Relaxed structures: Ba3SrTe4

A uniaxial stress strained Ba3SrTe4 along [110]. Positive strain is tensile. The atoms and the rest of the lattice relaxed, so that the only stress is the imposed one.

Ba3SrTe4 (Pm-3m), relaxed in r2SCAN (our DFT code):
{"group": "Pm-3m", "cell": {"a": 6.985}, "sites": [["Ba", "3c", 0, 0.5, 0.5], ["Sr", "1a", 0, 0, 0], ["Te", "1b", 0.5, 0.5, 0.5], ["Te", "3d", 0, 0, 0.5]]}

Ba3SrTe4 (Pm-3m), -2% uniaxial strain along [110], relaxed in PBEsol (our DFT code):
{"group": "Cmmm", "cell": {"a": 9.52, "b": 9.828, "c": 6.874}, "sites": [["Ba", "2b", 0, 0.5, 0], ["Ba", "4f", 0.25, 0.25, 0.5], ["Sr", "2a", 0, 0, 0], ["Te", "2c", 0, 0.5, 0.5], ["Te", "2d", 0, 0, 0.5], ["Te", "4e", 0.25, 0.25, 0]]}

Ba3SrTe4 (Pm-3m), -2% uniaxial strain along [110], relaxed in LDA (SIESTA):
{"group": "Cmmm", "cell": {"a": 9.424, "b": 9.735, "c": 6.804}, "sites": [["Ba", "2b", 0, 0.5, 0], ["Ba", "4f", 0.25, 0.25, 0.5], ["Sr", "2a", 0, 0, 0], ["Te", "2c", 0, 0.5, 0.5], ["Te", "2d", 0, 0, 0.5], ["Te", "4e", 0.25, 0.25, 0]]}

Ba3SrTe4 (Pm-3m), -1% uniaxial strain along [110], relaxed in PBEsol (our DFT code):
{"group": "Cmmm", "cell": {"a": 9.617, "b": 9.771, "c": 6.872}, "sites": [["Ba", "2b", 0, 0.5, 0], ["Ba", "4f", 0.25, 0.25, 0.5], ["Sr", "2a", 0, 0, 0], ["Te", "2c", 0, 0.5, 0.5], ["Te", "2d", 0, 0, 0.5], ["Te", "4e", 0.25, 0.25, 0]]}

Ba3SrTe4 (Pm-3m), -1% uniaxial strain along [110], relaxed in LDA (SIESTA):
{"group": "Cmmm", "cell": {"a": 9.52, "b": 9.676, "c": 6.802}, "sites": [["Ba", "2b", 0, 0.5, 0], ["Ba", "4f", 0.25, 0.25, 0.5], ["Sr", "2a", 0, 0, 0], ["Te", "2c", 0, 0.5, 0.5], ["Te", "2d", 0, 0, 0.5], ["Te", "4e", 0.25, 0.25, 0]]}

Ba3SrTe4 (Pm-3m), +1% uniaxial strain along [110], relaxed in PBEsol (our DFT code):
{"group": "Cmmm", "cell": {"a": 9.659, "b": 9.811, "c": 6.865}, "sites": [["Ba", "2b", 0, 0.5, 0], ["Ba", "4f", 0.25, 0.25, 0.5], ["Sr", "2a", 0, 0, 0], ["Te", "2c", 0, 0.5, 0.5], ["Te", "2d", 0, 0, 0.5], ["Te", "4e", 0.25, 0.25, 0]]}

Ba3SrTe4 (Pm-3m), +1% uniaxial strain along [110], relaxed in LDA (SIESTA):
{"group": "Cmmm", "cell": {"a": 9.557, "b": 9.712, "c": 6.797}, "sites": [["Ba", "2b", 0, 0.5, 0], ["Ba", "4f", 0.25, 0.25, 0.5], ["Sr", "2a", 0, 0, 0], ["Te", "2c", 0, 0.5, 0.5], ["Te", "2d", 0, 0, 0.5], ["Te", "4e", 0.25, 0.25, 0]]}

Ba3SrTe4 (Pm-3m), +2% uniaxial strain along [110], relaxed in PBEsol (our DFT code):
{"group": "Cmmm", "cell": {"a": 9.604, "b": 9.908, "c": 6.861}, "sites": [["Ba", "2b", 0, 0.5, 0], ["Ba", "4f", 0.25, 0.25, 0.5], ["Sr", "2a", 0, 0, 0], ["Te", "2c", 0, 0.5, 0.5], ["Te", "2d", 0, 0, 0.5], ["Te", "4e", 0.25, 0.25, 0]]}

Ba3SrTe4 (Pm-3m), +2% uniaxial strain along [110], relaxed in r2SCAN (our DFT code):
{"group": "Cmmm", "cell": {"a": 9.778, "b": 10.076, "c": 6.975}, "sites": [["Ba", "2b", 0, 0.5, 0], ["Ba", "4f", 0.25, 0.25, 0.5], ["Sr", "2a", 0, 0, 0], ["Te", "2c", 0, 0.5, 0.5], ["Te", "2d", 0, 0, 0.5], ["Te", "4e", 0.25, 0.25, 0]]}

Ba3SrTe4 (Pm-3m), +2% uniaxial strain along [110], relaxed in LDA (SIESTA):
{"group": "Cmmm", "cell": {"a": 9.499, "b": 9.808, "c": 6.794}, "sites": [["Ba", "2b", 0, 0.5, 0], ["Ba", "4f", 0.25, 0.25, 0.5], ["Sr", "2a", 0, 0, 0], ["Te", "2c", 0, 0.5, 0.5], ["Te", "2d", 0, 0, 0.5], ["Te", "4e", 0.25, 0.25, 0]]}

Ba3SrTe4 (Pm-3m), +2% uniaxial strain along [110], other dimensions held, relaxed in PBEsol (our DFT code):
{"group": "Cmmm", "cell": {"a": 9.714, "b": 9.908, "c": 6.869}, "sites": [["Ba", "2b", 0, 0.5, 0], ["Ba", "4f", 0.25, 0.25, 0.5], ["Sr", "2a", 0, 0, 0], ["Te", "2c", 0, 0.5, 0.5], ["Te", "2d", 0, 0, 0.5], ["Te", "4e", 0.25, 0.25, 0]]}

Ba3SrTe4 (Pm-3m), +2% uniaxial strain along [110], other dimensions held, relaxed in LDA (SIESTA):
{"group": "Cmmm", "cell": {"a": 9.616, "b": 9.808, "c": 6.8}, "sites": [["Ba", "2b", 0, 0.5, 0], ["Ba", "4f", 0.25, 0.25, 0.5], ["Sr", "2a", 0, 0, 0], ["Te", "2c", 0, 0.5, 0.5], ["Te", "2d", 0, 0, 0.5], ["Te", "4e", 0.25, 0.25, 0]]}
